Relaxed structures: BaInAlGe2

In BaInAlGe2, every Ba atom was replaced by La or Eu. Each began in the structure of BaInAlGe2, and the atoms and the lattice relaxed within its symmetry.

BaInAlGe2 (P3m1), relaxed in r2SCAN-L (VASP):
{"group": "P3m1", "cell": {"a": 4.441, "c": 7.825}, "sites": [["Al", "1a", 0, 0, 0.6305], ["Ba", "1b", "1/3", "2/3", 0.9999], ["Ge", "1a", 0, 0, 0.2767], ["Ge", "1c", "2/3", "1/3", 0.7298], ["In", "1c", "2/3", "1/3", 0.3751]]}

BaInAlGe2 (P3m1), relaxed in rMS-RPBEl (VASP):
{"group": "P3m1", "cell": {"a": 4.454, "c": 7.884}, "sites": [["Al", "1a", 0, 0, 0.6294], ["Ba", "1b", "1/3", "2/3", 0.9999], ["Ge", "1a", 0, 0, 0.2764], ["Ge", "1c", "2/3", "1/3", 0.73], ["In", "1c", "2/3", "1/3", 0.3763]]}

LaInAlGe2 (P3m1), relaxed in HSE06 (our DFT code):
{"group": "P3m1", "cell": {"a": 4.478, "c": 7.003}, "sites": [["Al", "1a", 0, 0, 0.647], ["Ge", "1a", 0, 0, 0.2647], ["Ge", "1c", "2/3", "1/3", 0.7446], ["In", "1c", "2/3", "1/3", 0.3583], ["La", "1b", "1/3", "2/3", 0.9973]]}

EuInAlGe2 (P3m1), spin-polarized, relaxed in r2SCAN (our DFT code):
{"group": "P3m1", "cell": {"a": 4.366, "c": 7.264}, "sites": [["Al", "1a", 0, 0, 0.6399], ["Eu", "1b", "1/3", "2/3", 0.9995], ["Ge", "1a", 0, 0, 0.2565], ["Ge", "1c", "2/3", "1/3", 0.7477], ["In", "1c", "2/3", "1/3", 0.3684]]}

EuInAlGe2 (P3m1), spin-polarized, relaxed in HSE06 (our DFT code):
{"group": "P3m1", "cell": {"a": 4.375, "c": 7.403}, "sites": [["Al", "1a", 0, 0, 0.6377], ["Eu", "1b", "1/3", "2/3", 0.0002], ["Ge", "1a", 0, 0, 0.2602], ["Ge", "1c", "2/3", "1/3", 0.744], ["In", "1c", "2/3", "1/3", 0.3698]]}
